Relaxed structures: InGa2B2As5

In InGa2B2As5, one B atom in 8 (site 2 of 2) was replaced by Al or Si. All runs used one cell of 40 atoms, in which the atoms and the lattice relaxed.

InGa2B2As5 (R3m), relaxed in r2SCAN:
{"group": "R3m", "cell": {"a": 3.824, "c": 47.748}, "sites": [["As", "3a", 0, 0, 0.0399], ["As", "3a", 0, 0, 0.2466], ["As", "3a", 0, 0, 0.4531], ["As", "3a", 0, 0, 0.6501], ["As", "3a", 0, 0, 0.8567], ["B", "3a", 0, 0, 0.2033], ["B", "3a", 0, 0, 0.9968], ["Ga", "3a", 0, 0, 0.599], ["Ga", "3a", 0, 0, 0.8056], ["In", "3a", 0, 0, 0.3987]]}

InGa2B2As5 (R3m), relaxed in PBEsol:
{"group": "R3m", "cell": {"a": 3.804, "c": 47.637}, "sites": [["As", "3a", 0, 0, 0.0396], ["As", "3a", 0, 0, 0.2464], ["As", "3a", 0, 0, 0.4531], ["As", "3a", 0, 0, 0.6503], ["As", "3a", 0, 0, 0.8571], ["B", "3a", 0, 0, 0.2031], ["B", "3a", 0, 0, 0.9964], ["Ga", "3a", 0, 0, 0.5991], ["Ga", "3a", 0, 0, 0.806], ["In", "3a", 0, 0, 0.3989]]}

InGa2B2As5 (R3m), relaxed in r2SCAN+D4:
{"group": "R3m", "cell": {"a": 3.806, "c": 47.587}, "sites": [["As", "3a", 0, 0, 0.0398], ["As", "3a", 0, 0, 0.2466], ["As", "3a", 0, 0, 0.4531], ["As", "3a", 0, 0, 0.6501], ["As", "3a", 0, 0, 0.8568], ["B", "3a", 0, 0, 0.2033], ["B", "3a", 0, 0, 0.9967], ["Ga", "3a", 0, 0, 0.5991], ["Ga", "3a", 0, 0, 0.8057], ["In", "3a", 0, 0, 0.3988]]}

Al substituting for B (site 2 of 2) in InGa2B2As5 (R3m), 1 in 8, relaxed in r2SCAN:
{"group": "R3m", "cell": {"a": 7.721, "c": 47.905}, "sites": [["Al", "3a", 0, 0, 0.7973], ["As", "3a", 0, 0, 0.1435], ["As", "3a", 0, 0, 0.35], ["As", "3a", 0, 0, 0.5499], ["As", "3a", 0, 0, 0.7475], ["As", "3a", 0, 0, 0.9587], ["As", "9b", 0.0047, 0.5024, 0.9602], ["As", "9b", 0.0269, 0.5134, 0.1446], ["As", "9b", 0.1669, 0.3337, 0.8798], ["As", "9b", 0.1675, 0.335, 0.0869], ["As", "9b", 0.1696, 0.3393, 0.6823], ["B", "3a", 0, 0, 0.0017], ["B", "9b", 0.0038, 0.5019, 0.0032], ["B", "9b", 0.1725, 0.345, 0.1304], ["Ga", "3a", 0, 0, 0.1943], ["Ga", "3a", 0, 0, 0.401], ["Ga", "9b", 0.0078, 0.5039, 0.1956], ["Ga", "9b", 0.1706, 0.3412, 0.7334], ["In", "3a", 0, 0, 0.6039], ["In", "9b", 0.167, 0.3341, 0.9343]]}

Al substituting for B (site 2 of 2) in InGa2B2As5 (R3m), 1 in 8, relaxed in PBEsol:
{"group": "R3m", "cell": {"a": 7.683, "c": 47.797}, "sites": [["Al", "3a", 0, 0, 0.7974], ["As", "3a", 0, 0, 0.1427], ["As", "3a", 0, 0, 0.3499], ["As", "3a", 0, 0, 0.5502], ["As", "3a", 0, 0, 0.7473], ["As", "3a", 0, 0, 0.9588], ["As", "9b", 0.0054, 0.5027, 0.9606], ["As", "9b", 0.0293, 0.5146, 0.1444], ["As", "9b", 0.1672, 0.3343, 0.8797], ["As", "9b", 0.1678, 0.3357, 0.0873], ["As", "9b", 0.1698, 0.3396, 0.6822], ["B", "3a", 0, 0, 0.0019], ["B", "9b", 0.004, 0.502, 0.0035], ["B", "9b", 0.1726, 0.3453, 0.1308], ["Ga", "3a", 0, 0, 0.1936], ["Ga", "3a", 0, 0, 0.4009], ["Ga", "9b", 0.0083, 0.5041, 0.1954], ["Ga", "9b", 0.1714, 0.3427, 0.7334], ["In", "3a", 0, 0, 0.604], ["In", "9b", 0.1673, 0.3345, 0.934]]}

Al substituting for B (site 2 of 2) in InGa2B2As5 (R3m), 1 in 8, relaxed in r2SCAN+D4:
{"group": "R3m", "cell": {"a": 7.687, "c": 47.744}, "sites": [["Al", "3a", 0, 0, 0.2027], ["As", "3a", 0, 0, 0.0413], ["As", "3a", 0, 0, 0.2525], ["As", "3a", 0, 0, 0.45], ["As", "3a", 0, 0, 0.65], ["As", "3a", 0, 0, 0.8566], ["As", "9b", 0.0004, 0.5002, 0.4535], ["As", "9b", 0.0016, 0.5008, 0.2464], ["As", "9b", 0.0058, 0.5029, 0.651], ["As", "9b", 0.169, 0.3381, 0.373], ["As", "9b", 0.1802, 0.3604, 0.1888], ["B", "3a", 0, 0, 0.9983], ["B", "9b", 0.0113, 0.5056, 0.2029], ["B", "9b", 0.1685, 0.337, 0.33], ["Ga", "3a", 0, 0, 0.5991], ["Ga", "3a", 0, 0, 0.8058], ["Ga", "9b", 0.0081, 0.5041, 0.6], ["Ga", "9b", 0.1706, 0.3412, 0.1378], ["In", "3a", 0, 0, 0.3961], ["In", "9b", 0.0012, 0.5006, 0.3991]]}

Si substituting for B (site 2 of 2) in InGa2B2As5 (R3m), 1 in 8, relaxed in r2SCAN:
{"group": "R3m", "cell": {"a": 7.739, "c": 47.707}, "sites": [["As", "3a", 0, 0, 0.1428], ["As", "3a", 0, 0, 0.3495], ["As", "3a", 0, 0, 0.5491], ["As", "3a", 0, 0, 0.7494], ["As", "3a", 0, 0, 0.9592], ["As", "9b", 0.0034, 0.5017, 0.96], ["As", "9b", 0.0303, 0.5151, 0.1444], ["As", "9b", 0.1674, 0.3348, 0.8799], ["As", "9b", 0.168, 0.336, 0.0866], ["As", "9b", 0.1681, 0.3362, 0.6824], ["B", "3a", 0, 0, 0.0025], ["B", "9b", 0.0029, 0.5014, 0.0031], ["B", "9b", 0.1708, 0.3415, 0.13], ["Ga", "3a", 0, 0, 0.1939], ["Ga", "3a", 0, 0, 0.4004], ["Ga", "9b", 0.005, 0.5025, 0.1958], ["Ga", "9b", 0.1706, 0.3411, 0.7336], ["In", "3a", 0, 0, 0.6036], ["In", "9b", 0.1667, 0.3334, 0.9348], ["Si", "3a", 0, 0, 0.7984]]}

Si substituting for B (site 2 of 2) in InGa2B2As5 (R3m), 1 in 8, relaxed in PBEsol:
{"group": "R3m", "cell": {"a": 7.7, "c": 47.612}, "sites": [["As", "3a", 0, 0, 0.0408], ["As", "3a", 0, 0, 0.2508], ["As", "3a", 0, 0, 0.4506], ["As", "3a", 0, 0, 0.6507], ["As", "3a", 0, 0, 0.8575], ["As", "9b", 0.0018, 0.5009, 0.4534], ["As", "9b", 0.0026, 0.5013, 0.2466], ["As", "9b", 0.0028, 0.5014, 0.6512], ["As", "9b", 0.1685, 0.337, 0.3731], ["As", "9b", 0.1824, 0.3649, 0.1891], ["B", "3a", 0, 0, 0.9975], ["B", "9b", 0.0071, 0.5035, 0.2032], ["B", "9b", 0.1681, 0.3362, 0.33], ["Ga", "3a", 0, 0, 0.5997], ["Ga", "3a", 0, 0, 0.8063], ["Ga", "9b", 0.0086, 0.5043, 0.5999], ["Ga", "9b", 0.1692, 0.3384, 0.1376], ["In", "3a", 0, 0, 0.3963], ["In", "9b", 0.0006, 0.5003, 0.3986], ["Si", "3a", 0, 0, 0.2016]]}

Si substituting for B (site 2 of 2) in InGa2B2As5 (R3m), 1 in 8, relaxed in r2SCAN+D4:
{"group": "R3m", "cell": {"a": 7.705, "c": 47.533}, "sites": [["As", "3a", 0, 0, 0.1428], ["As", "3a", 0, 0, 0.3495], ["As", "3a", 0, 0, 0.5491], ["As", "3a", 0, 0, 0.7494], ["As", "3a", 0, 0, 0.9593], ["As", "9b", 0.0035, 0.5017, 0.96], ["As", "9b", 0.0303, 0.5151, 0.1443], ["As", "9b", 0.1674, 0.3349, 0.8798], ["As", "9b", 0.1679, 0.3359, 0.0866], ["As", "9b", 0.168, 0.3361, 0.6824], ["B", "3a", 0, 0, 0.0025], ["B", "9b", 0.0028, 0.5014, 0.0032], ["B", "9b", 0.1705, 0.3411, 0.13], ["Ga", "3a", 0, 0, 0.1938], ["Ga", "3a", 0, 0, 0.4004], ["Ga", "9b", 0.005, 0.5025, 0.1957], ["Ga", "9b", 0.1706, 0.3411, 0.7336], ["In", "3a", 0, 0, 0.6035], ["In", "9b", 0.1667, 0.3334, 0.9347], ["Si", "3a", 0, 0, 0.7985]]}
